Relaxed structures: ScZrZn3

Films of ScZrZn3 were cut with (001) or (010) faces. Each has the bulk's composition, and bare surfaces. Indices refer to the conventional cell of the ordered crystal (Cmcm). The in-plane lattice was held at the bulk's, and all atoms relaxed.

ScZrZn3 (Cmcm), relaxed in PBEsol:
{"group": "Cmcm", "cell": {"a": 3.207, "b": 25.417, "c": 4.253}, "sites": [["Sc", "4c", 0, 0.2117, 0.75], ["Zn", "4c", 0, 0.3266, 0.75], ["Zn", "4c", 0, 0.38, 0.25], ["Zn", "4c", 0, 0.4764, 0.25], ["Zr", "4c", 0, 0.073, 0.25]]}

ScZrZn3 (Cmcm), relaxed in r2SCAN+D3(BJ)-ATM:
{"group": "Cmcm", "cell": {"a": 3.257, "b": 25.425, "c": 4.248}, "sites": [["Sc", "4c", 0, 0.2111, 0.75], ["Zn", "4c", 0, 0.3265, 0.75], ["Zn", "4c", 0, 0.3801, 0.25], ["Zn", "4c", 0, 0.4764, 0.25], ["Zr", "4c", 0, 0.0729, 0.25]]}

The (001) surface of ScZrZn3 (Cmcm), 8.5 Å film, relaxed in r2SCAN:
20
Lattice="12.8636 -0.0303 0 -0.4094 3.2501 0 0 0 19.3825" pbc="T T F"
Zn 0.282 1.686 6.39
Sc 5.388 0.679 6.515
Zn 8.299 1.045 6.47
Zn 2.799 2.003 6.47
Zr 10.567 2.982 6.68
Sc 7.119 2.548 8.546
Zr 1.813 0.228 8.577
Zn 4.231 2.184 8.597
Zn 9.631 1.213 8.728
Zn 12.058 1.519 8.652
Zn 0.396 1.701 10.73
Zn 2.823 2.006 10.654
Sc 5.335 0.672 10.836
Zn 8.223 1.036 10.785
Zr 10.641 2.991 10.805
Zr 1.887 0.238 12.703
Zn 9.655 1.216 12.912
Zn 4.155 2.174 12.912
Sc 7.067 2.541 12.868
Zn 12.172 1.533 12.993

The (001) surface of ScZrZn3 (Cmcm), 8.5 Å film, relaxed in PBEsol:
20
Lattice="12.8094 -0.0023 0 -0.4008 3.1815 0 0 0 19.3825" pbc="T T F"
Zn 0.288 1.652 6.383
Zn 2.799 1.969 6.447
Sc 5.366 0.676 6.502
Zn 8.265 1.041 6.456
Zr 10.525 2.942 6.693
Sc 7.074 2.507 8.532
Zr 1.812 0.228 8.566
Zn 4.222 2.148 8.597
Zn 9.58 1.207 8.739
Zn 12.008 1.513 8.656
Zn 2.829 1.972 10.643
Zn 0.401 1.666 10.727
Zn 8.187 1.031 10.786
Zr 10.596 2.951 10.816
Sc 5.335 0.672 10.85
Zr 1.883 0.237 12.69
Zn 9.609 1.211 12.936
Zn 4.143 2.138 12.926
Sc 7.042 2.503 12.88
Zn 12.121 1.527 12.999

The (001) surface of ScZrZn3 (Cmcm), 8.5 Å film, relaxed in r2SCAN+D3(BJ)-ATM:
20
Lattice="12.8165 -0.0266 0 -0.407 3.231 0 0 0 19.3825" pbc="T T F"
Zn 0.288 1.677 6.392
Sc 5.368 0.676 6.51
Zn 8.267 1.041 6.471
Zn 2.794 1.993 6.463
Zr 10.528 2.967 6.674
Zr 1.812 0.228 8.583
Zn 4.215 2.172 8.599
Sc 7.09 2.534 8.552
Zn 9.593 1.209 8.727
Zn 12.015 1.514 8.653
Zn 0.394 1.691 10.73
Zn 2.816 1.996 10.655
Sc 5.32 0.67 10.83
Zn 8.195 1.032 10.783
Zr 10.597 2.976 10.799
Zr 1.881 0.237 12.708
Zn 9.615 1.211 12.919
Zn 4.143 2.163 12.911
Sc 7.041 2.528 12.873
Zn 12.121 1.527 12.99

The (010) surface of ScZrZn3 (Cmcm), 12.7 Å film, relaxed in r2SCAN:
10
Lattice="4.2626 0 0 0 3.2757 0 0 0 23.7655" pbc="T T F"
Sc 3.197 1.638 6.59
Zn 1.066 0 7.443
Zn 3.197 0 8.836
Zr 1.066 1.638 10.019
Zn 3.197 0 11.284
Zn 1.066 0 12.481
Zr 3.197 1.638 13.747
Zn 1.066 0 14.929
Zn 3.197 0 16.322
Sc 1.066 1.638 17.176

The (010) surface of ScZrZn3 (Cmcm), 12.7 Å film, relaxed in PBEsol:
10
Lattice="4.2527 0 0 0 3.2067 0 0 0 23.7655" pbc="T T F"
Sc 3.19 1.603 6.594
Zn 1.063 0 7.467
Zn 3.19 0 8.846
Zr 1.063 1.603 10.024
Zn 3.19 0 11.286
Zn 1.063 0 12.479
Zr 3.19 1.603 13.742
Zn 1.063 0 14.919
Zn 3.19 0 16.298
Sc 1.063 1.603 17.172

The (010) surface of ScZrZn3 (Cmcm), 12.7 Å film, relaxed in r2SCAN+D3(BJ)-ATM:
10
Lattice="4.2484 0 0 0 3.2565 0 0 0 23.7655" pbc="T T F"
Sc 3.186 1.628 6.595
Zn 1.062 0 7.458
Zn 3.186 0 8.843
Zr 1.062 1.628 10.026
Zn 3.186 0 11.285
Zn 1.062 0 12.48
Zr 3.186 1.628 13.739
Zn 1.062 0 14.923
Zn 3.186 0 16.308
Sc 1.062 1.628 17.171
